Relaxed structures: Ga5As2Sb3

Biaxial strain was applied to Ga5As2Sb3 in the (0001) plane. Positive strain is tensile. Indices refer to the conventional cell of the ordered crystal (R3m). On the cubic axes of the simpler crystal in which As and Sb aren't told apart, (0001) is of the type {111}. The atoms and the rest of the lattice relaxed, so that the only stress is the imposed one.

Ga5As2Sb3 (R3m), relaxed in vdW-DF (SIESTA):
{"group": "R3m", "cell": {"a": 4.38, "c": 53.557}, "sites": [["As", "3a", 0, 0, 0.0491], ["As", "3a", 0, 0, 0.2506], ["Ga", "3a", 0, 0, 0.0014], ["Ga", "3a", 0, 0, 0.2029], ["Ga", "3a", 0, 0, 0.3971], ["Ga", "3a", 0, 0, 0.5986], ["Ga", "3a", 0, 0, 0.8002], ["Sb", "3a", 0, 0, 0.4487], ["Sb", "3a", 0, 0, 0.6501], ["Sb", "3a", 0, 0, 0.8514]]}

Ga5As2Sb3 (R3m), -0.75% biaxial strain in the (0001) plane, relaxed in r2SCAN (VASP):
{"group": "R3m", "cell": {"a": 4.18, "c": 51.763}, "sites": [["As", "3a", 0, 0, 0.0491], ["As", "3a", 0, 0, 0.2505], ["Ga", "3a", 0, 0, 0.0017], ["Ga", "3a", 0, 0, 0.2031], ["Ga", "3a", 0, 0, 0.3971], ["Ga", "3a", 0, 0, 0.5986], ["Ga", "3a", 0, 0, 0.8003], ["Sb", "3a", 0, 0, 0.4484], ["Sb", "3a", 0, 0, 0.6499], ["Sb", "3a", 0, 0, 0.8513]]}

Ga5As2Sb3 (R3m), -0.75% biaxial strain in the (0001) plane, relaxed in PBEsol (VASP):
{"group": "R3m", "cell": {"a": 4.169, "c": 51.639}, "sites": [["As", "3a", 0, 0, 0.0492], ["As", "3a", 0, 0, 0.2507], ["Ga", "3a", 0, 0, 0.0017], ["Ga", "3a", 0, 0, 0.2032], ["Ga", "3a", 0, 0, 0.397], ["Ga", "3a", 0, 0, 0.5986], ["Ga", "3a", 0, 0, 0.8003], ["Sb", "3a", 0, 0, 0.4483], ["Sb", "3a", 0, 0, 0.6498], ["Sb", "3a", 0, 0, 0.8512]]}

Ga5As2Sb3 (R3m), -0.75% biaxial strain in the (0001) plane, relaxed in vdW-DF (SIESTA):
{"group": "R3m", "cell": {"a": 4.347, "c": 53.711}, "sites": [["As", "3a", 0, 0, 0.7495], ["As", "3a", 0, 0, 0.9509], ["Ga", "3a", 0, 0, 0.1997], ["Ga", "3a", 0, 0, 0.4013], ["Ga", "3a", 0, 0, 0.6028], ["Ga", "3a", 0, 0, 0.797], ["Ga", "3a", 0, 0, 0.9985], ["Sb", "3a", 0, 0, 0.1487], ["Sb", "3a", 0, 0, 0.3501], ["Sb", "3a", 0, 0, 0.5514]]}

Ga5As2Sb3 (R3m), +0.75% biaxial strain in the (0001) plane, relaxed in r2SCAN (VASP):
{"group": "R3m", "cell": {"a": 4.243, "c": 51.418}, "sites": [["As", "3a", 0, 0, 0.0493], ["As", "3a", 0, 0, 0.2507], ["Ga", "3a", 0, 0, 0.0014], ["Ga", "3a", 0, 0, 0.2029], ["Ga", "3a", 0, 0, 0.397], ["Ga", "3a", 0, 0, 0.5984], ["Ga", "3a", 0, 0, 0.8], ["Sb", "3a", 0, 0, 0.4487], ["Sb", "3a", 0, 0, 0.6501], ["Sb", "3a", 0, 0, 0.8515]]}

Ga5As2Sb3 (R3m), +0.75% biaxial strain in the (0001) plane, relaxed in PBEsol (VASP):
{"group": "R3m", "cell": {"a": 4.232, "c": 51.26}, "sites": [["As", "3a", 0, 0, 0.0494], ["As", "3a", 0, 0, 0.2508], ["Ga", "3a", 0, 0, 0.0014], ["Ga", "3a", 0, 0, 0.203], ["Ga", "3a", 0, 0, 0.3969], ["Ga", "3a", 0, 0, 0.5984], ["Ga", "3a", 0, 0, 0.8], ["Sb", "3a", 0, 0, 0.4486], ["Sb", "3a", 0, 0, 0.6501], ["Sb", "3a", 0, 0, 0.8515]]}

Ga5As2Sb3 (R3m), +0.75% biaxial strain in the (0001) plane, relaxed in vdW-DF (SIESTA):
{"group": "R3m", "cell": {"a": 4.413, "c": 53.403}, "sites": [["As", "3a", 0, 0, 0.0492], ["As", "3a", 0, 0, 0.2506], ["Ga", "3a", 0, 0, 0.0013], ["Ga", "3a", 0, 0, 0.2028], ["Ga", "3a", 0, 0, 0.3971], ["Ga", "3a", 0, 0, 0.5986], ["Ga", "3a", 0, 0, 0.8001], ["Sb", "3a", 0, 0, 0.4488], ["Sb", "3a", 0, 0, 0.6502], ["Sb", "3a", 0, 0, 0.8515]]}

Ga5As2Sb3 (R3m), +1.5% biaxial strain in the (0001) plane, relaxed in r2SCAN (VASP):
{"group": "R3m", "cell": {"a": 4.275, "c": 51.246}, "sites": [["As", "3a", 0, 0, 0.7493], ["As", "3a", 0, 0, 0.9507], ["Ga", "3a", 0, 0, 0.2001], ["Ga", "3a", 0, 0, 0.4016], ["Ga", "3a", 0, 0, 0.6031], ["Ga", "3a", 0, 0, 0.7973], ["Ga", "3a", 0, 0, 0.9987], ["Sb", "3a", 0, 0, 0.1484], ["Sb", "3a", 0, 0, 0.3498], ["Sb", "3a", 0, 0, 0.5512]]}

Ga5As2Sb3 (R3m), +1.5% biaxial strain in the (0001) plane, relaxed in PBEsol (VASP):
{"group": "R3m", "cell": {"a": 4.264, "c": 51.07}, "sites": [["As", "3a", 0, 0, 0.0494], ["As", "3a", 0, 0, 0.2509], ["Ga", "3a", 0, 0, 0.0013], ["Ga", "3a", 0, 0, 0.2028], ["Ga", "3a", 0, 0, 0.3968], ["Ga", "3a", 0, 0, 0.5983], ["Ga", "3a", 0, 0, 0.7999], ["Sb", "3a", 0, 0, 0.4487], ["Sb", "3a", 0, 0, 0.6502], ["Sb", "3a", 0, 0, 0.8516]]}

Ga5As2Sb3 (R3m), +1.5% biaxial strain in the (0001) plane, relaxed in vdW-DF (SIESTA):
{"group": "R3m", "cell": {"a": 4.445, "c": 53.237}, "sites": [["As", "3a", 0, 0, 0.7493], ["As", "3a", 0, 0, 0.9507], ["Ga", "3a", 0, 0, 0.2], ["Ga", "3a", 0, 0, 0.4015], ["Ga", "3a", 0, 0, 0.603], ["Ga", "3a", 0, 0, 0.7973], ["Ga", "3a", 0, 0, 0.9988], ["Sb", "3a", 0, 0, 0.1484], ["Sb", "3a", 0, 0, 0.3497], ["Sb", "3a", 0, 0, 0.5511]]}

Ga5As2Sb3 (R3m), +1.5% biaxial strain in the (0001) plane, other dimensions held, relaxed in r2SCAN (VASP):
{"group": "R3m", "cell": {"a": 4.275, "c": 51.589}, "sites": [["As", "3a", 0, 0, 0.7494], ["As", "3a", 0, 0, 0.9508], ["Ga", "3a", 0, 0, 0.2], ["Ga", "3a", 0, 0, 0.4016], ["Ga", "3a", 0, 0, 0.603], ["Ga", "3a", 0, 0, 0.7972], ["Ga", "3a", 0, 0, 0.9986], ["Sb", "3a", 0, 0, 0.1485], ["Sb", "3a", 0, 0, 0.3498], ["Sb", "3a", 0, 0, 0.5512]]}

Ga5As2Sb3 (R3m), +1.5% biaxial strain in the (0001) plane, other dimensions held, relaxed in PBEsol (VASP):
{"group": "R3m", "cell": {"a": 4.264, "c": 51.45}, "sites": [["As", "3a", 0, 0, 0.0493], ["As", "3a", 0, 0, 0.2508], ["Ga", "3a", 0, 0, 0.0014], ["Ga", "3a", 0, 0, 0.2029], ["Ga", "3a", 0, 0, 0.3969], ["Ga", "3a", 0, 0, 0.5984], ["Ga", "3a", 0, 0, 0.8], ["Sb", "3a", 0, 0, 0.4487], ["Sb", "3a", 0, 0, 0.6501], ["Sb", "3a", 0, 0, 0.8515]]}

Ga5As2Sb3 (R3m), +1.5% biaxial strain in the (0001) plane, other dimensions held, relaxed in vdW-DF (SIESTA):
{"group": "R3m", "cell": {"a": 4.445, "c": 53.554}, "sites": [["As", "3a", 0, 0, 0.7494], ["As", "3a", 0, 0, 0.9508], ["Ga", "3a", 0, 0, 0.2], ["Ga", "3a", 0, 0, 0.4015], ["Ga", "3a", 0, 0, 0.603], ["Ga", "3a", 0, 0, 0.7972], ["Ga", "3a", 0, 0, 0.9987], ["Sb", "3a", 0, 0, 0.1485], ["Sb", "3a", 0, 0, 0.3498], ["Sb", "3a", 0, 0, 0.5511]]}
